Crystal record: Ca2MgVO4 (Cmmm)

This crystal was derived from Mg3VO4 (Cmmm) by replacing 66.7% of the Mg by Ca in an ordered pattern.

Method
HSE06: hybrid DFT (our DFT code), gave the structure
r2SCAN: meta-GGA DFT (our DFT code), relaxed for itself
PET-OMat-S: machine-learned potential, relaxed for itself

Computing times, on virtual CPUs of a shared AMD EPYC server
Method | k-points | One run
HSE06 (our DFT code) | 3×3×5 | 70 s on 1 CPU
r2SCAN (our DFT code) | 7×7×12 | 1.7 min on 1 CPU
r2SCAN-L (VASP) | 7×7×12 | not given
HISS (our DFT code) | 3×3×5 | 76 s on 1 CPU
PET-OMat-S | n/a | under 1 s on 1 CPU
PBEsol+DMFT (w2dynamics) | 10×6×6 | not given
One run is the wall time to compute the 8-atom cell from scratch, at fixed geometry with those k-points, plus any analysis of its bands, orbitals and charges, which differs between methods. Semilocal runs correct the energies, forces and stresses of HSE06 (our DFT code) and HISS (our DFT code) for a coarse k-mesh, and a single run's time leaves them out. DMFT's k-points and times are for primitive cells, which can have fewer atoms, and one run covers its bands and all the iterations of its loop.

The HSE06 k-mesh is coarse, which can put its gap about 0.05 eV off. Bulk Ca2MgVO4 was computed with parallel spins. At its relaxed geometry under PBEsol, the lower of two antiparallel starts ends about 145 meV per magnetic atom lower, so the moment, gap and stability given are not the ground state's.

Properties
Property | Method and value
Band gap (eV) | HSE06 gives 2.71, r2SCAN gives 1.48
Formation energy (eV/atom) | HSE06 gives −2.686, r2SCAN gives −2.763
Spin moment per atom (μB) | HSE06 gives 0.38, r2SCAN gives 0.38
Volume per atom (Å³) | HSE06 gives 11.83, r2SCAN gives 11.82, PET-OMat-S gives 12.27
Bulk modulus (GPa) | PET-OMat-S gives 124
Harmonic-mean electron mass (m_e) | r2SCAN gives 0.358

The hybrid HISS in our DFT code disagrees on the band gap, giving 4.09 eV. PBEsol in our DFT code disagrees on the band gap, giving 0.30 eV. Dynamical mean-field theory (PBEsol+DMFT in w2dynamics; U = 5.8 eV and J = 0.64 eV on V d; a static U of 8 eV on O p) describes the paramagnet at 600 K. Such results depend on U and J, and a gap is typically 0.6 eV off. The paramagnet is an insulator, whose states are 88% V d just below the gap and 82% just above. It has a gap of about 3.6 eV and unscreened d moments of up to 2.9 μB.

Stability
At 0 K, HSE06 finds no imaginary vibration at the zone centre. Its HSE06 energy of mixing from Mg3VO4 and Ca3VO4 in the Cmmm structure is +103 meV/atom.

Structure
The crystal is orthorhombic (Cmmm). Its primitive cell in POSCAR format:
Ca2MgVO4
1.0
3.2234 -4.5367 0
3.2234 4.5367 0
0 0 3.2346
O Mg Ca V
4 1 2 1
Direct
0.2488 0.2488 0.5
0.7512 0.7512 0.5
0.7542 0.2458 0
0.2458 0.7542 0
0 0 0
0 0.5 0.5
0.5 0 0.5
0.5 0.5 0

Ca has 6 O at 2.27 to 2.28 Å; Mg has 6 O at 2.23 to 2.28 Å; V has 6 O at 2.29 to 2.31 Å.